Relaxed structures: Mo5Ge3

Biaxial strain was applied to Mo5Ge3 in the (001) plane. Positive strain is tensile. The atoms and the rest of the lattice relaxed, so that the only stress is the imposed one.

Mo5Ge3 (I4/mcm), -1.6% biaxial strain in the (001) plane, relaxed in PBE:
{"group": "I4/mcm", "cell": {"a": 9.733, "c": 5.059}, "sites": [["Ge", "4a", 0, 0, 0.25], ["Ge", "8h", 0.168, 0.332, 0], ["Mo", "4b", 0, 0.5, 0.25], ["Mo", "16k", 0.0763, 0.2293, 0.5]]}

Mo5Ge3 (I4/mcm), -0.8% biaxial strain in the (001) plane, relaxed in PBE:
{"group": "I4/mcm", "cell": {"a": 9.813, "c": 5.026}, "sites": [["Ge", "4a", 0, 0, 0.25], ["Ge", "8h", 0.168, 0.332, 0], ["Mo", "4b", 0, 0.5, 0.25], ["Mo", "16k", 0.0766, 0.2297, 0.5]]}

Mo5Ge3 (I4/mcm), +0.8% biaxial strain in the (001) plane, relaxed in PBE:
{"group": "I4/mcm", "cell": {"a": 9.971, "c": 4.964}, "sites": [["Ge", "4a", 0, 0, 0.25], ["Ge", "8h", 0.1681, 0.3319, 0], ["Mo", "4b", 0, 0.5, 0.25], ["Mo", "16k", 0.0774, 0.2307, 0.5]]}

Mo5Ge3 (I4/mcm), +1.6% biaxial strain in the (001) plane, relaxed in PBE:
{"group": "I4/mcm", "cell": {"a": 10.05, "c": 4.935}, "sites": [["Ge", "4a", 0, 0, 0.25], ["Ge", "8h", 0.1681, 0.3319, 0], ["Mo", "4b", 0, 0.5, 0.25], ["Mo", "16k", 0.0778, 0.2312, 0.5]]}

Mo5Ge3 (I4/mcm), +1.6% biaxial strain in the (001) plane, other dimensions held, relaxed in PBE:
{"group": "I4/mcm", "cell": {"a": 10.05, "c": 4.995}, "sites": [["Ge", "4a", 0, 0, 0.25], ["Ge", "8h", 0.1679, 0.3321, 0], ["Mo", "4b", 0, 0.5, 0.25], ["Mo", "16k", 0.0776, 0.2314, 0.5]]}
